Trigonal Pt2Cu3Ga2 from first principles

Pt2Cu3Ga2 was derived from Pt2Cu3Al2 (R3m; itself made from Cu by substitution) by replacing Al by Ga.

Method
The geometry is from r2SCAN (VASP, 500 eV cutoff) under symmetry constraints. Values from PBEsol (Quantum ESPRESSO) and the machine-learned potential PET-OMAD-S follow a separate relaxation.

Computing times, on virtual CPUs of a shared Intel Xeon server
Method | k-points | One run
r2SCAN (VASP) | 15×15×15 | not given
PBEsol (Quantum ESPRESSO) | 15×15×15 | 10 min on 16 CPUs
PET-OMAD-S | n/a | under 1 s on 1 CPU
One run is the wall time to compute the 7-atom cell from scratch, at fixed geometry with those k-points, plus any analysis of its bands, orbitals and charges, which differs between methods.

The density of states is a broadened average over interpolated bands, and can be 20% or more from the value at the Fermi level itself.

Structure
The crystal is trigonal (R3m). Its primitive cell in JSON:
{"lattice_angstrom": [[-2.7852, 0.0, 0.0], [1.3926, -2.4121, 0.0], [1.3926, 0.804, 14.4296]], "species": ["Ga", "Ga", "Cu", "Cu", "Cu", "Pt", "Pt"], "fractional": [[0.2826, 0.1413, 0.4238], [0.429, 0.7145, 0.1436], [0.0038, 0.0019, 0.0056], [0.1432, 0.5716, 0.7149], [0.8564, 0.4282, 0.2847], [0.5728, 0.2864, 0.8592], [0.7121, 0.8561, 0.5682]]}

Properties
Property | r2SCAN | PBEsol | PET-OMAD-S
Formation energy (eV/atom) | −0.130 | −0.133 | −0.144
Volume per atom (Å³) | 13.85 | 13.57 | 13.59
Bulk modulus (GPa) | n/a | n/a | 153
Density of states at E_F (states/eV per atom) | 0.38 | 0.40 | n/a

It has no band gap in r2SCAN.

Stability
At 0 K, PET-OMAD-S finds no imaginary vibration in a supercell of 28 atoms.